Computed properties of Sc3Li4Si4 (Immm)

This crystal was derived from Sc3Cu4Si4 (Immm) by replacing Cu by Li.

We optimised the atoms and lattice with plane-wave r2SCAN in VASP, keeping the symmetry. For comparison we relaxed it with PBEsol (GPAW), the machine-learned potential PET-OMat-S and GAM (VASP).

Computing times, on virtual CPUs of a shared AMD EPYC server
Method | k-points | One run
r2SCAN (VASP) | 9×9×9 | not given
PBEsol (GPAW) | 9×9×9 | 14 min on 8 CPUs
GAM (VASP) | 9×9×9 | not given
PET-OMat-S | n/a | under 1 s on 1 CPU
One run is the wall time to compute the 11-atom cell from scratch, at fixed geometry with those k-points, plus any analysis of its bands, orbitals and charges, which differs between methods.

GAM is a nonseparable gradient functional of the Minnesota family, made for molecules, including those with transition metals. The density of states is a broadened average over interpolated bands, and can be 20% or more from the value at the Fermi level itself.

The crystal is orthorhombic (Immm). Its primitive cell in extended XYZ format, in Å:
11
Lattice="-4.1031 0 0 0 6.3879 0 2.0516 -3.194 -6.7835" pbc="T T T"
Si -2.052 4.371 0
Si -2.052 2.017 0
Si -2.052 3.194 -3.897
Si 0 0 -2.887
Sc 0 0 0
Sc 0 3.194 -1.728
Sc -2.052 0 -5.055
Li -2.052 5.146 -2.344
Li 0 -1.952 -4.439
Li -2.052 1.242 -2.344
Li 0 1.952 -4.439

At 0 K, PET-OMat-S finds no imaginary vibration in a supercell of 44 atoms.

Property | Method and value
Formation energy (eV/atom) | r2SCAN gives −0.512, PBEsol gives −0.492, PET-OMat-S gives −0.473
Volume per atom (Å³) | r2SCAN gives 16.16, PBEsol gives 15.77, PET-OMat-S gives 16.10, GAM gives 14.86
Bulk modulus (GPa) | PET-OMat-S gives 72
Density of states within 0.4 eV of E_F (states/eV per atom) | r2SCAN gives 0.24, PBEsol gives 0.27, GAM gives 0.25

It has no band gap in r2SCAN, and the states at the Fermi level are mainly Sc d and Si p.